Relaxed structures from a DFT study of Cl on O's site in SnO2 (P42/mnm)

They can include metastable forms and reference structures, such as a clean host or a free molecule. Learned potentials proposed many of the starting structures, and made any amorphous part.

A periodic cell (ClO47Sn24, charge +1), relaxed in r2SCAN:
72
Lattice="9.5187 0 0 0 9.5187 0 0 0 9.6027" pbc="T T T"
O 6.191 1.458 0.009
Cl 1.177 1.609 0.01
O 3.344 3.302 0.01
O 8.082 3.284 0.009
Sn 0.002 4.767 0.01
Sn 4.777 4.757 0.011
O 1.428 6.243 0.009
O 6.17 6.19 0.01
O 7.93 7.908 0.01
O 3.297 8.063 0.01
Sn 9.313 9.248 0.011
Sn 4.752 9.512 0.01
O 8.506 0.818 1.594
O 3.829 0.954 1.609
Sn 7.132 2.359 1.61
O 5.669 3.82 1.628
O 1.011 3.916 1.631
O 3.816 5.644 1.622
O 8.565 5.659 1.612
Sn 2.381 7.123 1.614
Sn 7.073 7.079 1.647
O 0.892 8.559 1.596
O 5.664 8.584 1.613
Sn 2.548 2.539 1.736
Sn 0 0.007 3.199
Sn 4.758 0.002 3.216
O 1.459 1.489 3.164
O 6.202 1.464 3.223
O 8.1 3.269 3.189
Sn 4.793 4.789 3.239
Sn 9.517 4.772 3.216
O 1.446 6.236 3.226
O 6.21 6.227 3.249
O 8.071 8.049 3.192
O 3.293 8.079 3.195
O 3.366 3.338 3.34
O 3.8 0.904 4.81
O 8.612 0.927 4.812
Sn 2.319 2.33 4.811
Sn 7.159 2.384 4.812
O 0.918 3.83 4.81
O 5.753 3.875 4.811
O 3.859 5.732 4.811
O 8.578 5.676 4.81
Sn 2.382 7.164 4.812
Sn 7.176 7.18 4.812
O 0.941 8.639 4.812
O 5.688 8.599 4.81
O 3.366 3.338 6.282
Sn 0.001 0.008 6.425
Sn 4.759 0.002 6.403
O 6.201 1.465 6.399
O 8.103 3.269 6.434
Sn -0.001 4.772 6.404
Sn 4.793 4.789 6.383
O 1.444 6.238 6.396
O 6.21 6.226 6.374
O 8.072 8.049 6.431
O 3.294 8.08 6.428
O 1.459 1.489 6.458
Sn 2.549 2.539 7.886
O 8.504 0.816 8.03
O 3.83 0.955 8.013
Sn 7.132 2.36 8.011
O 5.668 3.82 7.994
O 1.012 3.918 7.991
O 3.816 5.644 8.001
O 8.565 5.658 8.01
Sn 2.381 7.124 8.008
Sn 7.073 7.079 7.976
O 0.894 8.561 8.029
O 5.664 8.585 8.008

A periodic cell (ClO95Sn48, charge +1), relaxed in r2SCAN:
144
Lattice="-9.5187 -9.5187 0 9.5187 -9.5187 0 0 -9.5187 9.6027" pbc="T T T"
Cl 1.216 -17.457 0
O -1.404 -15.764 0
Sn -4.742 -14.28 0
Sn 0.021 -14.267 0
O -3.301 -12.818 0
O 1.469 -12.821 0
O -1.454 -10.973 0
O 3.318 -10.997 0
O -6.234 -10.941 0
Sn -4.754 -9.509 0
Sn 0.004 -9.519 0
Sn 4.757 -9.533 0
O 1.458 -8.062 0
O 6.215 -8.073 0
O -3.318 -8.048 0
O -6.186 -6.221 0
O -1.475 -6.209 0
O 3.32 -6.21 0
Sn -4.759 -4.764 0
Sn -0.011 -4.766 0
O -3.345 -3.345 0
O 1.431 -3.287 0
O -1.591 -1.624 0
Sn -0.221 -0.286 0
O -0.998 -18.218 1.586
Sn -2.376 -16.674 1.596
O -3.811 -15.201 1.592
O 1.013 -15.138 1.627
O -0.918 -13.362 1.598
O 3.822 -13.387 1.626
O -5.674 -13.349 1.588
Sn 7.074 -11.967 1.643
Sn -7.133 -11.908 1.597
Sn -2.376 -11.898 1.594
Sn 2.385 -11.902 1.609
O -8.629 -10.479 1.587
O 5.676 -10.468 1.604
O -3.84 -10.433 1.599
O 0.93 -10.448 1.596
O -5.681 -8.555 1.608
O -0.93 -8.596 1.596
O 3.84 -8.599 1.595
Sn -2.381 -7.14 1.607
Sn 2.39 -7.134 1.584
O -3.861 -5.697 1.627
O 0.928 -5.68 1.593
O -0.95 -3.855 1.606
Sn 2.556 -16.496 1.756
O -1.452 -20.512 3.195
Sn 0.007 -19.031 3.197
O -3.304 -17.581 3.201
O 1.478 -17.545 3.195
O -1.412 -15.766 3.179
O -6.207 -15.733 3.177
Sn -4.747 -14.275 3.183
Sn 0.005 -14.269 3.209
Sn 4.792 -14.249 3.246
O -8.062 -12.821 3.197
O -3.293 -12.812 3.19
O 1.455 -12.809 3.218
O -6.228 -10.951 3.184
O -1.444 -10.968 3.184
O 3.314 -10.978 3.205
Sn -4.754 -9.519 3.208
Sn 0.002 -9.521 3.192
Sn 4.763 -9.518 3.199
O -3.306 -8.06 3.212
O 1.447 -8.071 3.162
O -1.453 -6.216 3.205
Sn 0.005 -4.76 3.197
O 6.213 -12.824 3.253
O 3.368 -15.69 3.357
Sn 2.358 -7.162 4.738
Sn -2.354 -21.396 4.824
O -3.827 -19.96 4.802
O 0.934 -19.945 4.796
O -0.912 -18.114 4.801
O 3.826 -18.12 4.809
Sn -2.366 -16.657 4.792
O -3.796 -15.184 4.769
O 0.927 -15.207 4.811
O 5.722 -15.184 4.834
O -0.924 -13.356 4.802
O 8.595 -13.356 4.801
O -5.665 -13.328 4.769
O 3.853 -13.328 4.834
Sn -7.134 -11.889 4.792
Sn -2.354 -11.878 4.779
Sn 2.385 -11.889 4.811
O -3.827 -10.441 4.801
O 0.934 -10.426 4.807
O -0.912 -8.595 4.803
O 3.826 -8.602 4.794
Sn -2.366 -7.138 4.811
O 0.927 -5.688 4.792
Sn 2.358 -16.681 4.864
O -6.151 -15.69 6.246
O -3.306 -12.824 6.35
Sn 0.005 -23.788 6.393
O 1.455 -22.328 6.385
O -1.444 -20.487 6.419
O 3.314 -20.496 6.398
Sn -4.754 -19.038 6.395
Sn 0.002 -19.04 6.411
Sn 4.763 -19.037 6.404
O -3.306 -17.579 6.391
O 1.447 -17.59 6.441
O 6.215 -17.581 6.402
O 8.107 -15.766 6.424
O -1.453 -15.734 6.398
O 3.312 -15.733 6.426
Sn 0.005 -14.279 6.405
Sn 4.772 -14.275 6.419
Sn -4.727 -14.249 6.356
O 1.457 -12.821 6.406
O 6.225 -12.812 6.413
O -1.452 -10.993 6.408
O 3.29 -10.951 6.419
Sn 0.007 -9.512 6.405
O 1.478 -8.026 6.407
Sn -6.963 -16.496 7.847
O 1.013 -24.656 7.976
O -0.918 -22.881 8.005
O 3.822 -22.906 7.977
Sn -2.377 -21.416 8.009
Sn 2.385 -21.421 7.994
O -3.84 -19.952 8.004
O 0.93 -19.967 8.007
O 5.676 -19.986 7.998
O 8.521 -18.217 8.017
O -5.681 -18.074 7.995
O -0.93 -18.115 8.007
O 3.84 -18.118 8.008
Sn -2.381 -16.658 7.996
Sn 2.39 -16.653 8.019
Sn 7.143 -16.674 8.006
O -3.861 -15.216 7.976
O 0.928 -15.199 8.009
O 5.707 -15.201 8.011
O -0.949 -13.373 7.997
O 3.845 -13.349 8.015
Sn -2.445 -11.967 7.96
Sn 2.385 -11.908 8.006
O 0.89 -10.479 8.016

A periodic cell (ClO47Sn24, charge +1), relaxed in HSE06:
72
Lattice="9.5187 0 0 0 9.5187 0 0 0 9.6027" pbc="T T T"
Sn 4.753 -0.001 0.01
O 6.198 1.464 0.01
Cl 1.193 1.598 0.01
O 3.339 3.304 0.01
O 8.085 3.278 0.01
Sn 0.003 4.764 0.009
Sn 4.773 4.76 0.01
O 1.435 6.242 0.01
O 6.168 6.19 0.01
O 7.924 7.898 0.01
O 3.291 8.069 0.01
Sn 9.293 9.233 0.01
O 8.51 0.816 1.593
O 3.837 0.96 1.612
Sn 7.133 2.365 1.613
O 5.669 3.829 1.626
O 1.008 3.912 1.632
O 3.82 5.648 1.623
O 8.569 5.653 1.611
Sn 2.379 7.128 1.615
Sn 7.069 7.074 1.646
O 0.88 8.56 1.592
O 5.661 8.588 1.612
Sn 2.556 2.547 1.743
Sn 4.76 0.001 3.216
Sn 9.518 0.005 3.198
O 1.466 1.493 3.166
O 6.205 1.466 3.221
O 8.096 3.268 3.193
Sn 0 4.768 3.216
Sn 4.794 4.792 3.238
O 1.448 6.237 3.224
O 6.212 6.229 3.247
O 8.066 8.044 3.191
O 3.29 8.078 3.197
O 3.366 3.339 3.338
O 3.807 0.902 4.811
O 8.612 0.922 4.811
Sn 2.323 2.331 4.811
Sn 7.154 2.383 4.811
O 0.918 3.831 4.811
O 5.747 3.878 4.811
O 3.862 5.728 4.811
O 8.584 5.672 4.811
Sn 2.382 7.159 4.811
Sn 7.175 7.177 4.811
O 0.935 8.638 4.811
O 5.686 8.602 4.811
O 3.366 3.339 6.284
Sn 4.76 0.001 6.407
Sn 9.517 0.005 6.424
O 6.204 1.467 6.401
O 8.096 3.267 6.43
Sn 0 4.768 6.407
Sn 4.795 4.792 6.384
O 1.447 6.238 6.398
O 6.212 6.229 6.375
O 8.066 8.044 6.43
O 3.291 8.077 6.425
O 1.466 1.493 6.456
Sn 2.557 2.547 7.879
O 8.509 0.815 8.029
O 3.837 0.96 8.01
Sn 7.133 2.365 8.01
O 5.668 3.828 7.996
O 1.009 3.913 7.991
O 3.819 5.648 7.999
O 8.569 5.653 8.011
Sn 2.379 7.128 8.007
Sn 7.069 7.074 7.976
O 0.881 8.56 8.03
O 5.661 8.588 8.011

A periodic cell (ClO47Sn24, net moment 1 μB), relaxed in HSE06:
72
Lattice="9.5187 0 0 0 9.5187 0 0 0 9.6027" pbc="T T T"
Sn 4.747 0 0.01
O 6.184 1.47 0.01
Cl 1.16 1.619 0.01
O 3.344 3.3 0.01
O 8.08 3.283 0.01
Sn 4.771 4.76 0.01
Sn 9.516 4.77 0.01
O 6.158 6.197 0.01
O 1.419 6.255 0.01
O 7.931 7.896 0.01
O 3.296 8.062 0.01
Sn 9.303 9.239 0.01
O 8.495 0.812 1.596
O 3.823 0.955 1.613
Sn 7.13 2.364 1.612
O 5.67 3.832 1.627
O 1.012 3.926 1.632
O 3.808 5.644 1.624
O 8.556 5.654 1.615
Sn 2.376 7.13 1.615
Sn 7.066 7.079 1.647
O 0.89 8.57 1.593
O 5.664 8.592 1.612
Sn 2.551 2.548 1.742
Sn 4.755 0.003 3.217
Sn 9.512 0.009 3.197
O 1.452 1.499 3.166
O 6.192 1.473 3.223
O 8.098 3.266 3.192
Sn 4.789 4.794 3.239
Sn 9.514 4.772 3.216
O 1.437 6.244 3.226
O 6.2 6.236 3.248
O 8.069 8.042 3.194
O 3.294 8.074 3.197
O 3.369 3.336 3.341
O 3.792 0.898 4.812
O 8.601 0.923 4.813
Sn 2.316 2.332 4.811
Sn 7.151 2.386 4.811
O 0.918 3.836 4.81
O 5.752 3.885 4.81
O 3.851 5.728 4.812
O 8.572 5.673 4.812
Sn 2.377 7.164 4.811
Sn 7.17 7.18 4.811
O 0.939 8.647 4.81
O 5.69 8.609 4.811
O 3.369 3.336 6.282
Sn 4.754 0.003 6.407
Sn 9.513 0.009 6.426
O 6.191 1.474 6.4
O 8.099 3.266 6.431
Sn 4.79 4.793 6.383
Sn 9.513 4.772 6.406
O 1.436 6.246 6.397
O 6.2 6.236 6.375
O 8.069 8.042 6.429
O 3.295 8.074 6.426
O 1.453 1.499 6.456
Sn 2.551 2.548 7.881
O 8.495 0.812 8.029
O 3.822 0.955 8.013
Sn 7.13 2.364 8.011
O 5.67 3.832 7.994
O 1.013 3.928 7.988
O 3.808 5.644 8.001
O 8.556 5.654 8.01
Sn 2.376 7.13 8.007
Sn 7.066 7.079 7.976
O 0.891 8.57 8.027
O 5.664 8.592 8.008

A periodic cell (ClO47Sn24, charge +1), relaxed in DD-RSH-CAM:
72
Lattice="9.5187 0 0 0 9.5187 0 0 0 9.6027" pbc="T T T"
Sn 4.752 0.002 0.01
O 6.204 1.464 0.01
Cl 1.201 1.589 0.01
O 3.335 3.306 0.01
O 8.083 3.275 0.01
Sn 0.005 4.764 0.009
Sn 4.772 4.762 0.01
O 1.44 6.241 0.01
O 6.171 6.189 0.01
O 7.922 7.898 0.01
O 3.287 8.07 0.01
Sn 9.285 9.232 0.009
O 8.514 0.816 1.595
O 3.845 0.964 1.616
Sn 7.133 2.365 1.613
O 5.667 3.833 1.625
O 1.003 3.91 1.634
O 3.824 5.651 1.623
O 8.573 5.652 1.611
Sn 2.378 7.13 1.615
Sn 7.07 7.074 1.645
O 0.869 8.556 1.592
O 5.658 8.59 1.611
Sn 2.555 2.545 1.745
Sn 4.761 0 3.217
Sn 9.516 0.003 3.2
O 1.474 1.495 3.175
O 6.208 1.467 3.22
O 8.088 3.269 3.194
Sn 0 4.768 3.216
Sn 4.795 4.793 3.237
O 1.452 6.237 3.223
O 6.214 6.229 3.243
O 8.059 8.041 3.195
O 3.288 8.075 3.198
O 3.364 3.341 3.33
O 3.814 0.904 4.811
O 8.612 0.919 4.811
Sn 2.332 2.339 4.811
Sn 7.152 2.382 4.811
O 0.917 3.835 4.811
O 5.739 3.878 4.811
O 3.865 5.723 4.811
O 8.588 5.672 4.811
Sn 2.382 7.157 4.811
Sn 7.17 7.171 4.811
O 0.93 8.635 4.811
O 5.683 8.603 4.812
O 3.364 3.341 6.292
Sn 4.761 0 6.406
Sn 9.516 0.003 6.422
O 1.474 1.495 6.447
O 6.208 1.468 6.402
O 8.089 3.269 6.428
Sn 0 4.768 6.407
Sn 4.795 4.794 6.385
O 1.452 6.238 6.399
O 6.214 6.229 6.38
O 8.059 8.041 6.427
O 3.288 8.074 6.424
Sn 2.555 2.545 7.877
O 8.514 0.815 8.026
O 3.845 0.964 8.007
Sn 7.133 2.365 8.009
O 5.667 3.832 7.997
O 1.004 3.911 7.989
O 3.824 5.651 7.999
O 8.573 5.652 8.011
Sn 2.378 7.129 8.007
Sn 7.07 7.075 7.977
O 0.869 8.556 8.03
O 5.658 8.59 8.012

A periodic cell (ClO47Sn24, net moment 1 μB), relaxed in DD-RSH-CAM:
72
Lattice="9.5187 0 0 0 9.5187 0 0 0 9.6027" pbc="T T T"
Sn 4.749 0.003 0.01
O 6.195 1.467 0.011
Cl 1.202 1.584 0.01
O 3.332 3.305 0.01
O 8.084 3.275 0.01
Sn 4.766 4.763 0.01
Sn 9.515 4.771 0.01
O 1.431 6.243 0.01
O 6.161 6.193 0.01
O 7.92 7.892 0.01
O 3.283 8.074 0.01
Sn 9.277 9.232 0.01
O 8.505 0.819 1.601
O 3.838 0.968 1.618
Sn 7.127 2.368 1.615
O 5.67 3.839 1.623
O 1 3.912 1.633
O 3.817 5.656 1.623
O 8.562 5.654 1.616
Sn 2.373 7.131 1.615
Sn 7.065 7.077 1.647
O 0.865 8.557 1.592
O 5.657 8.592 1.612
Sn 2.554 2.552 1.754
Sn 4.756 0.003 3.217
Sn 9.509 0.005 3.204
O 1.466 1.497 3.178
O 6.198 1.471 3.222
O 8.086 3.274 3.195
Sn 4.792 4.798 3.235
Sn 9.514 4.771 3.216
O 1.445 6.24 3.224
O 6.204 6.234 3.245
O 8.056 8.043 3.197
O 3.289 8.075 3.198
O 3.369 3.347 3.336
O 3.806 0.905 4.813
O 8.6 0.922 4.813
Sn 2.33 2.343 4.811
Sn 7.148 2.385 4.812
O 0.918 3.839 4.81
O 5.738 3.884 4.81
O 3.858 5.726 4.813
O 8.581 5.675 4.813
Sn 2.376 7.16 4.811
Sn 7.166 7.175 4.811
O 0.929 8.635 4.81
O 5.684 8.607 4.81
O 3.369 3.347 6.286
Sn 4.756 0.003 6.406
Sn 9.509 0.005 6.419
O 1.467 1.497 6.444
O 6.198 1.472 6.401
O 8.086 3.273 6.428
Sn 4.792 4.797 6.388
Sn 9.514 4.771 6.406
O 1.444 6.24 6.398
O 6.204 6.234 6.378
O 8.056 8.042 6.426
O 3.289 8.075 6.425
Sn 2.554 2.552 7.868
O 8.505 0.818 8.025
O 3.837 0.968 8.008
Sn 7.127 2.368 8.009
O 5.67 3.839 7.997
O 1.001 3.912 7.987
O 3.816 5.655 8.002
O 8.562 5.654 8.009
Sn 2.373 7.131 8.007
Sn 7.065 7.077 7.976
O 0.865 8.557 8.028
O 5.658 8.592 8.009
